Relaxed structures: In2SbAs

The Sb and As atoms of In2SbAs were arranged in different patterns on the sites that they share. All patterns used one cell of 12 atoms with 6 of these sites, and the atoms and the lattice relaxed.

In2SbAs (P-4m2), P-4m2 order with 22% unlike pairs, relaxed in PBE (GPAW):
{"group": "P-4m2", "cell": {"a": 4.528, "c": 19.109}, "sites": [["As", "1a", 0, 0, 0], ["As", "2f", 0.5, 0.5, 0.1551], ["In", "2g", 0, 0.5, 0.2328], ["In", "2g", 0, 0.5, 0.5892], ["In", "2g", 0, 0.5, 0.9226], ["Sb", "1c", 0.5, 0.5, 0.5], ["Sb", "2e", 0, 0, 0.322]]}
